Relaxed structures: La2Ni3IrSn4

In La2Ni3IrSn4, one Sn atom in 12 (site 2 of 3) was replaced by Al, Ga or Pb. All runs used one cell of 30 atoms, in which the atoms and the lattice relaxed.

La2Ni3IrSn4 (C222), relaxed in PBEsol:
{"group": "C222", "cell": {"a": 6.266, "b": 6.278, "c": 10.261}, "sites": [["Ir", "2b", 0, 0.5, 0], ["La", "4k", 0.25, 0.25, 0.7554], ["Ni", "2a", 0, 0, 0], ["Ni", "4k", 0.25, 0.25, 0.3761], ["Sn", "2c", 0, 0.5, 0.5], ["Sn", "2d", 0, 0, 0.5], ["Sn", "4k", 0.25, 0.25, 0.1338]]}

Al substituting for Sn (site 2 of 3) in La2Ni3IrSn4 (C222), 1 in 12, relaxed in PBEsol:
{"group": "C222", "cell": {"a": 6.23, "b": 18.691, "c": 10.288}, "sites": [["Al", "2d", 0, 0, 0.5], ["Ir", "2b", 0, 0.5, 0], ["Ir", "4g", 0, 0.1698, 0], ["La", "4k", 0.25, 0.25, 0.7491], ["La", "8l", 0.2485, 0.0817, 0.2455], ["Ni", "2a", 0, 0, 0], ["Ni", "4g", 0, 0.33, 0], ["Ni", "4k", 0.25, 0.25, 0.3822], ["Ni", "8l", 0.2426, 0.0792, 0.6253], ["Sn", "2c", 0, 0.5, 0.5], ["Sn", "4h", 0, 0.1626, 0.5], ["Sn", "4h", 0, 0.3358, 0.5], ["Sn", "4k", 0.25, 0.25, 0.141], ["Sn", "8l", 0.2499, 0.0849, 0.8675]]}

Al substituting for Sn (site 2 of 3) in La2Ni3IrSn4 (C222), 1 in 12, relaxed in r2SCAN:
{"group": "C222", "cell": {"a": 6.274, "b": 18.809, "c": 10.401}, "sites": [["Al", "2d", 0, 0, 0.5], ["Ir", "2b", 0, 0.5, 0], ["Ir", "4g", 0, 0.1685, 0], ["La", "4k", 0.25, 0.25, 0.7497], ["La", "8l", 0.2479, 0.0819, 0.2471], ["Ni", "2a", 0, 0, 0], ["Ni", "4g", 0, 0.3311, 0], ["Ni", "4k", 0.25, 0.25, 0.3797], ["Ni", "8l", 0.2427, 0.0795, 0.6252], ["Sn", "2c", 0, 0.5, 0.5], ["Sn", "4h", 0, 0.1628, 0.5], ["Sn", "4h", 0, 0.3353, 0.5], ["Sn", "4k", 0.25, 0.25, 0.1375], ["Sn", "8l", 0.2497, 0.4156, 0.8678]]}

Al substituting for Sn (site 2 of 3) in La2Ni3IrSn4 (C222), 1 in 12, relaxed in HSE06:
{"group": "C222", "cell": {"a": 6.262, "b": 18.837, "c": 10.33}, "sites": [["Al", "2d", 0, 0, 0.5], ["Ir", "2b", 0, 0.5, 0], ["Ir", "4g", 0, 0.1706, 0], ["La", "4k", 0.25, 0.25, 0.7487], ["La", "8l", 0.2499, 0.0818, 0.2453], ["Ni", "2a", 0, 0, 0], ["Ni", "4g", 0, 0.3309, 0], ["Ni", "4k", 0.25, 0.25, 0.3838], ["Ni", "8l", 0.2424, 0.0793, 0.6243], ["Sn", "2c", 0, 0.5, 0.5], ["Sn", "4h", 0, 0.1624, 0.5], ["Sn", "4h", 0, 0.3359, 0.5], ["Sn", "4k", 0.25, 0.25, 0.1401], ["Sn", "8l", 0.2474, 0.0846, 0.8692]]}

Ga substituting for Sn (site 2 of 3) in La2Ni3IrSn4 (C222), 1 in 12, relaxed in PBEsol:
{"group": "C222", "cell": {"a": 6.238, "b": 18.704, "c": 10.259}, "sites": [["Ga", "2d", 0, 0, 0.5], ["Ir", "2b", 0, 0.5, 0], ["Ir", "4g", 0, 0.1657, 0], ["La", "4k", 0.25, 0.25, 0.7541], ["La", "8l", 0.2464, 0.0826, 0.2486], ["Ni", "2a", 0, 0, 0], ["Ni", "4g", 0, 0.334, 0], ["Ni", "4k", 0.25, 0.25, 0.3766], ["Ni", "8l", 0.2408, 0.0799, 0.6215], ["Sn", "2c", 0, 0.5, 0.5], ["Sn", "4h", 0, 0.1654, 0.5], ["Sn", "4h", 0, 0.3345, 0.5], ["Sn", "4k", 0.25, 0.25, 0.1339], ["Sn", "8l", 0.2483, 0.4168, 0.8638]]}

Ga substituting for Sn (site 2 of 3) in La2Ni3IrSn4 (C222), 1 in 12, relaxed in r2SCAN:
{"group": "C222", "cell": {"a": 6.284, "b": 18.833, "c": 10.37}, "sites": [["Ga", "2d", 0, 0, 0.5], ["Ir", "2b", 0, 0.5, 0], ["Ir", "4g", 0, 0.1659, 0], ["La", "4k", 0.25, 0.25, 0.7534], ["La", "8l", 0.2463, 0.0825, 0.2493], ["Ni", "2a", 0, 0, 0], ["Ni", "4g", 0, 0.3338, 0], ["Ni", "4k", 0.25, 0.25, 0.3762], ["Ni", "8l", 0.2412, 0.0799, 0.6222], ["Sn", "2c", 0, 0.5, 0.5], ["Sn", "4h", 0, 0.1651, 0.5], ["Sn", "4h", 0, 0.3344, 0.5], ["Sn", "4k", 0.25, 0.25, 0.1329], ["Sn", "8l", 0.2484, 0.4168, 0.8654]]}

Ga substituting for Sn (site 2 of 3) in La2Ni3IrSn4 (C222), 1 in 12, relaxed in HSE06:
{"group": "C222", "cell": {"a": 6.29, "b": 18.774, "c": 10.319}, "sites": [["Ga", "2d", 0, 0, 0.5], ["Ir", "2b", 0, 0.5, 0], ["Ir", "4g", 0, 0.1653, 0], ["La", "4k", 0.25, 0.25, 0.7541], ["La", "8l", 0.2467, 0.0828, 0.2486], ["Ni", "2a", 0, 0, 0], ["Ni", "4g", 0, 0.3341, 0], ["Ni", "4k", 0.25, 0.25, 0.377], ["Ni", "8l", 0.2419, 0.0804, 0.6204], ["Sn", "2c", 0, 0.5, 0.5], ["Sn", "4h", 0, 0.1655, 0.5], ["Sn", "4h", 0, 0.3341, 0.5], ["Sn", "4k", 0.25, 0.25, 0.1318], ["Sn", "8l", 0.248, 0.4168, 0.865]]}

Pb substituting for Sn (site 2 of 3) in La2Ni3IrSn4 (C222), 1 in 12, relaxed in PBEsol:
{"group": "C222", "cell": {"a": 6.298, "b": 18.873, "c": 10.251}, "sites": [["Ir", "2b", 0, 0.5, 0], ["Ir", "4g", 0, 0.1662, 0], ["La", "4k", 0.25, 0.25, 0.7573], ["La", "8l", 0.248, 0.416, 0.2435], ["Ni", "2a", 0, 0, 0], ["Ni", "4g", 0, 0.3343, 0], ["Ni", "4k", 0.25, 0.25, 0.3744], ["Ni", "8l", 0.2448, 0.4145, 0.6246], ["Pb", "2d", 0, 0, 0.5], ["Sn", "2c", 0, 0.5, 0.5], ["Sn", "4h", 0, 0.1676, 0.5], ["Sn", "4h", 0, 0.3321, 0.5], ["Sn", "4k", 0.25, 0.25, 0.1319], ["Sn", "8l", 0.249, 0.0828, 0.8664]]}

Pb substituting for Sn (site 2 of 3) in La2Ni3IrSn4 (C222), 1 in 12, relaxed in r2SCAN:
{"group": "C222", "cell": {"a": 6.344, "b": 19.007, "c": 10.359}, "sites": [["Ir", "2b", 0, 0.5, 0], ["Ir", "4g", 0, 0.1662, 0], ["La", "4k", 0.25, 0.25, 0.7571], ["La", "8l", 0.2481, 0.416, 0.2439], ["Ni", "2a", 0, 0, 0], ["Ni", "4g", 0, 0.3344, 0], ["Ni", "4k", 0.25, 0.25, 0.3739], ["Ni", "8l", 0.2448, 0.4145, 0.6252], ["Pb", "2d", 0, 0, 0.5], ["Sn", "2c", 0, 0.5, 0.5], ["Sn", "4h", 0, 0.1677, 0.5], ["Sn", "4h", 0, 0.3321, 0.5], ["Sn", "4k", 0.25, 0.25, 0.1306], ["Sn", "8l", 0.2492, 0.0829, 0.8678]]}

Pb substituting for Sn (site 2 of 3) in La2Ni3IrSn4 (C222), 1 in 12, relaxed in HSE06:
{"group": "C222", "cell": {"a": 6.349, "b": 18.981, "c": 10.289}, "sites": [["Ir", "2b", 0, 0.5, 0], ["Ir", "4g", 0, 0.1664, 0], ["La", "4k", 0.25, 0.25, 0.7574], ["La", "8l", 0.2483, 0.4161, 0.2432], ["Ni", "2a", 0, 0, 0], ["Ni", "4g", 0, 0.3341, 0], ["Ni", "4k", 0.25, 0.25, 0.3757], ["Ni", "8l", 0.2451, 0.4146, 0.6236], ["Pb", "2d", 0, 0, 0.5], ["Sn", "2c", 0, 0.5, 0.5], ["Sn", "4h", 0, 0.1677, 0.5], ["Sn", "4h", 0, 0.3322, 0.5], ["Sn", "4k", 0.25, 0.25, 0.1301], ["Sn", "8l", 0.2492, 0.083, 0.8687]]}

Pb substituting for Sn (site 2 of 3) in La2Ni3IrSn4 (C222), 1 in 12, relaxed in HSE12s:
{"group": "C222", "cell": {"a": 6.364, "b": 19.05, "c": 10.209}, "sites": [["Ir", "2b", 0, 0.5, 0], ["Ir", "4g", 0, 0.1664, 0], ["La", "4k", 0.25, 0.25, 0.7589], ["La", "8l", 0.2483, 0.4161, 0.2416], ["Ni", "2a", 0, 0, 0], ["Ni", "4g", 0, 0.3341, 0], ["Ni", "4k", 0.25, 0.25, 0.3774], ["Ni", "8l", 0.2451, 0.4146, 0.6218], ["Pb", "2d", 0, 0, 0.5], ["Sn", "2c", 0, 0.5, 0.5], ["Sn", "4h", 0, 0.1677, 0.5], ["Sn", "4h", 0, 0.3322, 0.5], ["Sn", "4k", 0.25, 0.25, 0.1293], ["Sn", "8l", 0.2491, 0.083, 0.8696]]}
